Ti2Ta2Co4Al5Ni3 (Cm)

Ti2Ta2Co4Al5Ni3 was modelled from TiTaCo2Al4 (Pmm2; itself made from TiTaAl6 by substitution) by replacing 37.5% of the Al by Ni in an ordered pattern.

We optimised the atoms and lattice with plane-wave PBEsol in VASP, keeping the symmetry. We then ran r2SCAN (VASP) on the result. For comparison we relaxed it with the machine-learned potential MACE-MPA-0.

Computing times, on virtual CPUs of a shared Intel Xeon server
Method | k-points | One run
PBEsol (VASP) | 6×6×6 | 2.3 min on 12 CPUs
r2SCAN (VASP) | 6×6×6 | 6.8 min on 12 CPUs
MACE-MPA-0 | n/a | under 1 s on 1 CPU
One run is the wall time to compute the 16-atom cell from scratch, at fixed geometry with those k-points, plus any analysis of its bands, orbitals and charges, which differs between methods.

The cell's proportions changed by 31% as it relaxed. A machine-learned potential finds that this structure, once disturbed, distorts and gains at least 43 meV per atom. The properties listed below are for a state with no moment on Co or Ni. The density of states is a broadened average over interpolated bands, and can be 20% or more from the value at the Fermi level itself.

Property | Method and value
Formation energy (eV/atom) | PBEsol gives −0.248, MACE-MPA-0 gives −0.256
Volume per atom (Å³) | PBEsol gives 13.14, MACE-MPA-0 gives 13.44
Bulk modulus (GPa) | MACE-MPA-0 gives 148
Density of states within 0.4 eV of E_F (states/eV per atom) | PBEsol gives 0.78, r2SCAN gives 0.71

It has no band gap in PBEsol.

At 0 K, MACE-MPA-0 finds no imaginary vibration in a supercell of 64 atoms.

The crystal is monoclinic (Cm). Its primitive cell in fractional coordinates:
a, b, c = 5.251, 5.251, 9.28 Å; α, β, γ = 86.75°, 111.38°, 117.13°
Al 0.9514 0.5069 0.9582
Al 0.1505 0.0828 0.7333
Al 0.394 0.8685 0.2462
Al 0.8777 0.3522 0.2462
Al 0.4039 0.377 0.2808
Ni 0.4857 0.0206 0.0064
Ni 0.6228 0.6083 0.7311
Ni 0.8929 0.8643 0.2572
Ti 0.7597 0.2814 0.5411
Ti 0.2501 0.7645 0.5146
Co 0.7329 0.7705 0.4918
Co 0.2213 0.2589 0.4918
Co 0.6428 0.0993 0.7526
Co 0.1533 0.6098 0.7526
Ta 0.9759 0.013 0.9981
Ta 0.4851 0.5222 0.9981